Relaxed structures: TaSSe

In TaSSe, one Se atom in 12 (site 4 of 4) was replaced by P, As or I. All runs used one cell of 36 atoms, in which the atoms and the lattice relaxed.

TaSSe (P3m1), relaxed in PBE+D3(BJ):
{"group": "P3m1", "cell": {"a": 3.361, "c": 24.316}, "sites": [["S", "1b", "1/3", "2/3", 0.6982], ["S", "1c", "2/3", "1/3", 0.4459], ["S", "1c", "2/3", "1/3", 0.8089], ["S", "1c", "2/3", "1/3", 0.936], ["Se", "1a", 0, 0, 0.0532], ["Se", "1a", 0, 0, 0.1934], ["Se", "1b", "1/3", "2/3", 0.5647], ["Se", "1c", "2/3", "1/3", 0.3126], ["Ta", "1a", 0, 0, 0.636], ["Ta", "1a", 0, 0, 0.8722], ["Ta", "1b", "1/3", "2/3", 0.1234], ["Ta", "1b", "1/3", "2/3", 0.3834]]}

P substituting for Se (site 4 of 4) in TaSSe (P3m1), 1 in 12, relaxed in PBE+D3(BJ):
{"group": "P31m", "cell": {"a": 5.822, "c": 23.879}, "sites": [["P", "1a", 0, 0, 0.6857], ["S", "1a", 0, 0, 0.0617], ["S", "1a", 0, 0, 0.1908], ["S", "1a", 0, 0, 0.5556], ["S", "2b", "1/3", "2/3", 0.0617], ["S", "2b", "1/3", "2/3", 0.1908], ["S", "2b", "1/3", "2/3", 0.5569], ["S", "3c", 0, 0.3333, 0.3027], ["Se", "2b", "1/3", "2/3", 0.6924], ["Se", "3c", 0, 0.3333, 0.4385], ["Se", "3c", 0, 0.6679, 0.9439], ["Se", "3c", 0, 0.6709, 0.8013], ["Ta", "3c", 0, 0.3317, 0.6213], ["Ta", "3c", 0, 0.3364, 0.8725], ["Ta", "3c", 0, 0.6667, 0.1266], ["Ta", "3c", 0, 0.6667, 0.3661]]}

As substituting for Se (site 4 of 4) in TaSSe (P3m1), 1 in 12, relaxed in PBE+D3(BJ):
{"group": "P31m", "cell": {"a": 5.826, "c": 23.94}, "sites": [["As", "1a", 0, 0, 0.692], ["S", "1a", 0, 0, 0.0619], ["S", "1a", 0, 0, 0.1907], ["S", "1a", 0, 0, 0.5568], ["S", "2b", "1/3", "2/3", 0.0619], ["S", "2b", "1/3", "2/3", 0.1907], ["S", "2b", "1/3", "2/3", 0.5559], ["S", "3c", 0, 0.3331, 0.3023], ["Se", "2b", "1/3", "2/3", 0.6914], ["Se", "3c", 0, 0.3331, 0.4377], ["Se", "3c", 0, 0.6682, 0.9443], ["Se", "3c", 0, 0.6708, 0.8022], ["Ta", "3c", 0, 0.3345, 0.6202], ["Ta", "3c", 0, 0.3368, 0.873], ["Ta", "3c", 0, 0.6665, 0.3654], ["Ta", "3c", 0, 0.6667, 0.1266]]}

I substituting for Se (site 4 of 4) in TaSSe (P3m1), 1 in 12, relaxed in PBE+D3(BJ):
{"group": "P31m", "cell": {"a": 5.834, "c": 24.585}, "sites": [["I", "1a", 0, 0, 0.6919], ["S", "1a", 0, 0, 0.0659], ["S", "1a", 0, 0, 0.1913], ["S", "1a", 0, 0, 0.5524], ["S", "2b", "1/3", "2/3", 0.0659], ["S", "2b", "1/3", "2/3", 0.1913], ["S", "2b", "1/3", "2/3", 0.549], ["S", "3c", 0, 0.3331, 0.3008], ["Se", "2b", "1/3", "2/3", 0.6816], ["Se", "3c", 0, 0.3329, 0.4327], ["Se", "3c", 0, 0.6649, 0.8121], ["Se", "3c", 0, 0.6663, 0.9504], ["Ta", "3c", 0, 0.3324, 0.8814], ["Ta", "3c", 0, 0.3403, 0.6111], ["Ta", "3c", 0, 0.6663, 0.3622], ["Ta", "3c", 0, 0.6667, 0.1289]]}
